Tb2Co2Tl (C2/c)

The starting structure is that of Eu2Pd2In (C2/c), with Eu replaced by Tb, Pd replaced by Co, and In replaced by Tl.

Method
VASP relaxed the atoms and the lattice in PBE, with PBE PAW potentials (Co, Tb_3, Tl_d), a 520 eV cutoff, Gaussian smearing of 0.1 eV and 6×6×4 k-points along the computed cell's own vectors. The spins are collinear and spin–orbit coupling is left out, so no moment has an orbital part. An atom's moment is the part within a sphere round it, so the atoms' moments needn't add up to the cell's. In a test, a search of spin orders like the one below ended with antiparallel spins for three in four known antiferromagnets, and with parallel ones for seven in eight ferromagnets.

Computing times, on virtual CPUs of a shared server
Method | k-points | Work | Runs | Total CPU time
PBE (VASP) | 6×6×4 | 1 cell of 10 atoms, relaxed | 6 | 22 h
A total includes any relaxation, mostly from another method's geometry, and further runs for band edges, spin states, other properties or references, whose cells and meshes can differ.

The 4f electrons of Tb are frozen in the core, as in Tb³⁺, so no computed moment includes theirs. By Hund's rules the free ion has 9 μB, from spin and orbit together, and a crystal's field can lower that. The PBE formation energy is against the pure elements, each relaxed by the same method, and has no fitted corrections. In a test on known compounds, such values lay typically 0.05 eV per atom from measured enthalpies, and over 0.18 in one case of ten. It doesn't show whether the crystal is stable against other compounds.

Results
Property | Method and value
Net spin moment of the 10-atom cell, without the 4f electrons of Tb | PBE gives 1.38 μB
Formation energy | PBE gives −0.204 eV/atom
Volume | PBE gives 20.37 Å³ per atom

In PBE the state given has parallel spins, and no gap or one of under 0.1 eV. Its spins started with sizes of 2.5 μB on Co. The crystal was first relaxed from a start with parallel spins, and two other patterns of signs were then tried at that geometry. The first state is the one given. The nearest other had antiparallel spins that cancel, and lay 5 meV per atom of Co above it. So small a difference leaves the true order open. The relaxation kept the symmetry of the atoms and their starting spins. Any distortions of under 0.02 Å were then averaged out.

Structure
The crystal is monoclinic (C2/c). Its 10-atom cell in fractional coordinates:
a, b, c = 5.621, 5.621, 7.889 Å; α, β, γ = 103.63°, 103.63°, 58.06°
Co 0.9948 0.31 0.5071
Co 0.69 0.0052 0.9929
Co 0.0052 0.69 0.4929
Co 0.31 0.9948 0.0071
Tb 0.1983 0.5073 0.8527
Tb 0.4927 0.8017 0.6473
Tb 0.8017 0.4927 0.1473
Tb 0.5073 0.1983 0.3527
Tl 0.8471 0.1529 0.75
Tl 0.1529 0.8471 0.25

Spin moments in μB, without the 4f electrons of Tb, in the same order of atoms:
PBE: 0.49 0.49 0.49 0.49 −0.09 −0.09 −0.09 −0.09 −0.02 −0.02